Computed properties of Li6NAs (P-6m2)

Li6NAs was built from Li6NSb (P-6m2; itself made from Li3N by substitution) by replacing Sb by As.

Method
Quantum ESPRESSO relaxed the cell in PBEsol, with PseudoDojo 0.4.1 norm-conserving PBEsol pseudopotentials, cutoffs of 90 Ry for the orbitals and 360 Ry for the density, and Gaussian smearing of 0.1 eV. That geometry also served for the hybrid HSE06 (VASP) and SCAN (VASP). A copy was also relaxed with the machine-learned potential PET-OMat-S.

Computing times, on virtual CPUs of a shared server
Method | k-points | One run
PBEsol (Quantum ESPRESSO) | 11×11×5 | 2 min on 2 CPUs
SCAN (VASP) | 11×11×5 | not given
HSE06 (VASP) | 6×6×3 | not given
PET-OMat-S | n/a | under 1 s on 1 CPU
One run is the wall time to compute the 8-atom cell from scratch, at fixed geometry with those k-points, plus any analysis of its bands, orbitals and charges, which differs between methods.

A machine-learned potential finds that this structure, once disturbed, distorts and gains at least 79 meV per atom.

Structure
The crystal is hexagonal (P-6m2). Its primitive cell in extended XYZ format, in Å:
8
Lattice="4.0143 0 0 -2.0072 3.4765 0 0 0 7.0151" pbc="T T T"
Li 2.007 1.159 0
Li 2.007 1.159 3.508
Li 0 0 2.092
Li 0 2.318 5.933
Li 0 2.318 1.082
Li 0 0 4.923
N 0 0 0
As 0 2.318 3.508

Properties
Property | Method and value
Band gap (eV) | PBEsol gives 0.26, HSE06 gives 0.94, SCAN gives 0.66
Formation energy (eV/atom) | PBEsol gives −0.443, PET-OMat-S gives −0.440
Volume per atom (Å³) | PBEsol gives 12.24, PET-OMat-S gives 12.54
Harmonic-mean electron mass (m_e) | SCAN gives 0.312
Harmonic-mean hole mass (m_e) | SCAN gives 0.48

Local-orbital RPBE in the program GPAW disagrees on the harmonic-mean electron mass, giving 0.433 m_e.

Stability
At 0 K, PET-OMat-S finds it unstable, with imaginary vibration at the zone centre (down to 119i cm⁻¹).